Relaxed structures: Sn2GeSi5

In Sn2GeSi5, every Si atom was replaced by C or Pb. Each began in the structure of Sn2GeSi5, and the atoms and the lattice relaxed within its symmetry.

Sn2GeC5 (P3m1), unstable to distortion according to a learned potential, relaxed in PBEsol:
{"group": "P3m1", "cell": {"a": 3.255, "c": 21.901}, "sites": [["C", "1a", 0, 0, 0.1316], ["C", "1a", 0, 0, 0.1997], ["C", "1a", 0, 0, 0.4127], ["C", "1a", 0, 0, 0.7484], ["C", "1a", 0, 0, 0.8938], ["C", "1a", 0, 0, 0.9639], ["C", "1c", "2/3", "1/3", 0.1067], ["C", "1c", "2/3", "1/3", 0.5347], ["C", "1c", "2/3", "1/3", 0.6051], ["C", "1c", "2/3", "1/3", 0.7699], ["Ge", "1a", 0, 0, 0.5014], ["Ge", "1c", "2/3", "1/3", 0.8601], ["Sn", "1a", 0, 0, 0.6494], ["Sn", "1c", "2/3", "1/3", 0.0085], ["Sn", "1c", "2/3", "1/3", 0.2425], ["Sn", "1c", "2/3", "1/3", 0.3717]]}
